Relaxed structures: Sc3Co2Pd

One point defect at a time was put into Sc3Co2Pd: Sc-on-Co antisite; Co-on-Pd antisite. The perfect cell has 24 atoms. Its lattice was held, and the atoms relaxed.

A neutral Sc-on-Co antisite in Sc3Co2Pd (P4/mmm), 24-atom cell, spin-polarized, relaxed in r2SCAN:
{"group": "I4mm", "cell": {"a": 6.391, "c": 19.201}, "sites": [["Co", "2a", 0, 0, 0.1737], ["Co", "2a", 0, 0, 0.6632], ["Co", "2a", 0, 0, 0.8347], ["Co", "4b", 0, 0.5, 0.1657], ["Co", "4b", 0, 0.5, 0.3341], ["Pd", "2a", 0, 0, 0.0041], ["Pd", "2a", 0, 0, 0.4974], ["Pd", "4b", 0, 0.5, 0.0018], ["Sc", "2a", 0, 0, 0.3235], ["Sc", "8c", 0.2363, 0.2363, 0.7464], ["Sc", "8c", 0.2417, 0.2417, 0.9143], ["Sc", "8c", 0.2498, 0.2498, 0.5893]]}

A neutral Sc-on-Co antisite in Sc3Co2Pd (P4/mmm), 24-atom cell, spin-polarized, relaxed in PBEsol:
{"group": "I4mm", "cell": {"a": 6.23, "c": 19.167}, "sites": [["Co", "2a", 0, 0, 0.1763], ["Co", "2a", 0, 0, 0.6634], ["Co", "2a", 0, 0, 0.833], ["Co", "4b", 0, 0.5, 0.1666], ["Co", "4b", 0, 0.5, 0.3326], ["Pd", "2a", 0, 0, 0.0058], ["Pd", "2a", 0, 0, 0.4977], ["Pd", "4b", 0, 0.5, 0.002], ["Sc", "2a", 0, 0, 0.322], ["Sc", "8c", 0.2358, 0.2358, 0.7466], ["Sc", "8c", 0.241, 0.241, 0.9128], ["Sc", "8c", 0.2498, 0.2498, 0.5904]]}

A neutral Sc-on-Co antisite in Sc3Co2Pd (P4/mmm), 24-atom cell, spin-polarized, relaxed in r2SCAN+rVV10:
{"group": "I4mm", "cell": {"a": 6.366, "c": 19.124}, "sites": [["Co", "2a", 0, 0, 0.1736], ["Co", "2a", 0, 0, 0.6631], ["Co", "2a", 0, 0, 0.8347], ["Co", "4b", 0, 0.5, 0.1657], ["Co", "4b", 0, 0.5, 0.334], ["Pd", "2a", 0, 0, 0.0041], ["Pd", "2a", 0, 0, 0.4976], ["Pd", "4b", 0, 0.5, 0.0018], ["Sc", "2a", 0, 0, 0.3234], ["Sc", "8c", 0.2363, 0.2363, 0.7464], ["Sc", "8c", 0.2418, 0.2418, 0.9143], ["Sc", "8c", 0.2499, 0.2499, 0.5893]]}

A neutral Co-on-Pd antisite in Sc3Co2Pd (P4/mmm), 24-atom cell, spin-polarized, relaxed in r2SCAN:
{"group": "I4/mmm", "cell": {"a": 6.391, "c": 19.201}, "sites": [["Co", "2b", 0, 0, 0.5], ["Co", "4e", 0, 0, 0.1664], ["Co", "4e", 0, 0, 0.3329], ["Co", "8g", 0, 0.5, 0.167], ["Pd", "2a", 0, 0, 0], ["Pd", "4c", 0, 0.5, 0], ["Sc", "8f", 0.25, 0.25, 0.25], ["Sc", "16m", 0.2467, 0.2467, 0.412]]}

A neutral Co-on-Pd antisite in Sc3Co2Pd (P4/mmm), 24-atom cell, spin-polarized, relaxed in PBEsol:
{"group": "I4/mmm", "cell": {"a": 6.23, "c": 19.167}, "sites": [["Co", "2b", 0, 0, 0.5], ["Co", "4e", 0, 0, 0.1674], ["Co", "4e", 0, 0, 0.3321], ["Co", "8g", 0, 0.5, 0.168], ["Pd", "2a", 0, 0, 0], ["Pd", "4c", 0, 0.5, 0], ["Sc", "8f", 0.25, 0.25, 0.25], ["Sc", "16m", 0.2464, 0.2464, 0.4112]]}

A neutral Co-on-Pd antisite in Sc3Co2Pd (P4/mmm), 24-atom cell, spin-polarized, relaxed in r2SCAN+rVV10:
{"group": "I4/mmm", "cell": {"a": 6.366, "c": 19.124}, "sites": [["Co", "2b", 0, 0, 0.5], ["Co", "4e", 0, 0, 0.1664], ["Co", "4e", 0, 0, 0.3329], ["Co", "8g", 0, 0.5, 0.1671], ["Pd", "2a", 0, 0, 0], ["Pd", "4c", 0, 0.5, 0], ["Sc", "8f", 0.25, 0.25, 0.25], ["Sc", "16m", 0.2467, 0.2467, 0.412]]}
